Relaxed structures: Na6OTe2

In Na6OTe2, every Te atom was replaced by S or Se. Each began in the structure of Na6OTe2, and the atoms and the lattice relaxed within its symmetry.

Na6OTe2 (P-3m1), relaxed in SCAN+rVV10 (VASP):
{"group": "P-3m1", "cell": {"a": 6.778, "c": 5.145}, "sites": [["Na", "6i", 0.1669, 0.3338, 0.2187], ["O", "1a", 0, 0, 0], ["Te", "2d", "1/3", "2/3", 0.7215]]}

Na6OS2 (P-3m1), unstable to distortion according to a learned potential, relaxed in PBEsol (our DFT code):
{"group": "P-3m1", "cell": {"a": 6.485, "c": 4.536}, "sites": [["Na", "6i", 0.1764, 0.3528, 0.2317], ["O", "1a", 0, 0, 0], ["S", "2d", "1/3", "2/3", 0.7285]]}

Na6OS2 (P-3m1), unstable to distortion according to a learned potential, relaxed in r2SCAN+D4 (our DFT code):
{"group": "P-3m1", "cell": {"a": 6.461, "c": 4.526}, "sites": [["Na", "6i", 0.1764, 0.3529, 0.2314], ["O", "1a", 0, 0, 0], ["S", "2d", "1/3", "2/3", 0.7292]]}

Na6OS2 (P-3m1), unstable to distortion according to a learned potential, relaxed in SCAN+rVV10 (VASP):
{"group": "P-3m1", "cell": {"a": 6.44, "c": 4.49}, "sites": [["Na", "6i", 0.1773, 0.3546, 0.2318], ["O", "1a", 0, 0, 0], ["S", "2d", "1/3", "2/3", 0.7293]]}

Na6OS2 (P-3m1), unstable to distortion according to a learned potential, relaxed in HSE06 (our DFT code):
{"group": "P-3m1", "cell": {"a": 6.501, "c": 4.536}, "sites": [["Na", "6i", 0.1762, 0.3525, 0.2301], ["O", "1a", 0, 0, 0], ["S", "2d", "1/3", "2/3", 0.7275]]}

Na6OSe2 (P-3m1), unstable to distortion according to a learned potential, relaxed in PBEsol (our DFT code):
{"group": "P-3m1", "cell": {"a": 6.58, "c": 4.79}, "sites": [["Na", "6i", 0.1727, 0.3454, 0.2279], ["O", "1a", 0, 0, 0], ["Se", "2d", "1/3", "2/3", 0.7255]]}

Na6OSe2 (P-3m1), unstable to distortion according to a learned potential, relaxed in r2SCAN+D4 (our DFT code):
{"group": "P-3m1", "cell": {"a": 6.564, "c": 4.771}, "sites": [["Na", "6i", 0.1728, 0.3457, 0.2273], ["O", "1a", 0, 0, 0], ["Se", "2d", "1/3", "2/3", 0.7263]]}

Na6OSe2 (P-3m1), unstable to distortion according to a learned potential, relaxed in HSE06 (our DFT code):
{"group": "P-3m1", "cell": {"a": 6.602, "c": 4.793}, "sites": [["Na", "6i", 0.1725, 0.345, 0.2259], ["O", "1a", 0, 0, 0], ["Se", "2d", "1/3", "2/3", 0.7246]]}

Na6OSe2 (P-3m1), held on the lattice of Na6OTe2, relaxed in r2SCAN (our DFT code):
{"group": "P-3m1", "cell": {"a": 6.813, "c": 5.2}, "sites": [["Na", "6i", 0.17, 0.3399, 0.2168], ["O", "1a", 0, 0, 0], ["Se", "2d", "1/3", "2/3", 0.7281]]}

Na6OSe2 (P-3m1), held on the lattice of Na6OTe2, relaxed in PBEsol (our DFT code):
{"group": "P-3m1", "cell": {"a": 6.792, "c": 5.189}, "sites": [["Na", "6i", 0.17, 0.34, 0.2189], ["O", "1a", 0, 0, 0], ["Se", "2d", "1/3", "2/3", 0.7253]]}

Na6OSe2 (P-3m1), held on the lattice of Na6OTe2, relaxed in r2SCAN+D4 (our DFT code):
{"group": "P-3m1", "cell": {"a": 6.793, "c": 5.181}, "sites": [["Na", "6i", 0.1701, 0.3402, 0.2175], ["O", "1a", 0, 0, 0], ["Se", "2d", "1/3", "2/3", 0.7274]]}

Na6OSe2 (P-3m1), held on the lattice of Na6OTe2, relaxed in SCAN+rVV10 (VASP):
{"group": "P-3m1", "cell": {"a": 6.779, "c": 5.152}, "sites": [["Na", "6i", 0.1708, 0.3416, 0.2172], ["O", "1a", 0, 0, 0], ["Se", "2d", "1/3", "2/3", 0.7274]]}

Na6OSe2 (P-3m1), held on the lattice of Na6OTe2, relaxed in HSE06 (our DFT code):
{"group": "P-3m1", "cell": {"a": 6.821, "c": 5.207}, "sites": [["Na", "6i", 0.1697, 0.3394, 0.2158], ["O", "1a", 0, 0, 0], ["Se", "2d", "1/3", "2/3", 0.727]]}
